Relaxed structures: SrTiO3

One point defect at a time was put into SrTiO3: O vacancy; Ti vacancy; Sr vacancy. The perfect cell has 35 atoms. Its lattice was held, and the atoms relaxed.

A neutral O vacancy in SrTiO3 (R3m), 35-atom cell, relaxed in PBEsol (Quantum ESPRESSO):
34
Lattice="0 0 -6.7528 -5.5073 -6.3592 -2.2509 -8.2609 1.5898 2.2509" pbc="T T T"
O -11.014 -4.769 -6.791
Sr -8.308 -4.735 -6.844
O -4.13 -2.385 -6.791
O -5.666 -4.73 -6.645
Ti -8.261 -1.59 -5.666
Ti -2.728 -1.61 -5.673
O -4.133 -0.748 -4.663
O -8.106 -3.309 -4.643
Sr -11.027 -3.106 -4.564
O -2.817 -3.158 -4.491
Sr -5.469 -3.091 -4.55
O -6.883 -0.78 -4.522
O -1.387 -0.749 -4.462
Sr -8.213 1.555 -4.487
O -9.608 -0.934 -4.437
Ti -5.423 -0.028 -3.477
Ti -8.384 -4.715 -3.344
O -9.737 -4.015 -2.372
O -6.873 -4.02 -2.367
O -3.9 0.71 -2.408
Sr -2.792 -1.678 -2.279
Sr -8.261 -1.59 -2.289
O -5.444 -1.611 -2.338
O -4.128 -4.022 -2.166
O -12.621 -3.89 -2.17
O -6.784 0.836 -2.206
Ti -5.533 -3.16 -1.156
Ti -8.138 1.535 -1.234
Ti -11.099 -3.151 -1.101
O -2.595 -0.039 -0.184
O -9.638 -2.4 -0.057
O -6.913 -2.245 -0.141
Sr -5.494 -0.074 -0.014
O -8.416 0.13 0.065

A neutral Ti vacancy in SrTiO3 (R3m), 35-atom cell, spin-polarized, relaxed in PBEsol (Quantum ESPRESSO):
{"group": "R3", "cell": {"a": 14.571, "c": 6.753}, "sites": [["O", "9b", 0.0063, 0.5069, 0.0099], ["O", "9b", 0.0206, 0.6184, 0.3561], ["O", "9b", 0.0281, 0.1237, 0.3244], ["O", "9b", 0.0726, 0.8605, 0.0023], ["O", "9b", 0.0761, 0.3636, 0.019], ["O", "9b", 0.1303, 0.0991, 0.6802], ["O", "9b", 0.1851, 0.4451, 0.6743], ["Sr", "3a", 0, 0, 0.9932], ["Sr", "9b", 0.0462, 0.224, 0.6605], ["Sr", "9b", 0.1522, 0.7126, 0.0083], ["Ti", "9b", 0.0455, 0.2375, 0.1659], ["Ti", "9b", 0.1416, 0.714, 0.5028]]}

A neutral Sr vacancy in SrTiO3 (R3m), 35-atom cell, spin-polarized, relaxed in PBEsol (Quantum ESPRESSO):
{"group": "R3", "cell": {"a": 14.571, "c": 6.753}, "sites": [["O", "9b", 0.0001, 0.5, 0.0067], ["O", "9b", 0.0245, 0.6209, 0.3364], ["O", "9b", 0.0246, 0.122, 0.3474], ["O", "9b", 0.0703, 0.3578, 0.0103], ["O", "9b", 0.0745, 0.8529, 0.0048], ["O", "9b", 0.122, 0.0974, 0.6651], ["O", "9b", 0.1863, 0.445, 0.6748], ["Sr", "9b", 0.0462, 0.2365, 0.6746], ["Sr", "9b", 0.143, 0.7128, 0.0027], ["Ti", "3a", 0, 0, 0.5045], ["Ti", "9b", 0.0463, 0.2344, 0.1714], ["Ti", "9b", 0.1453, 0.7129, 0.5052]]}
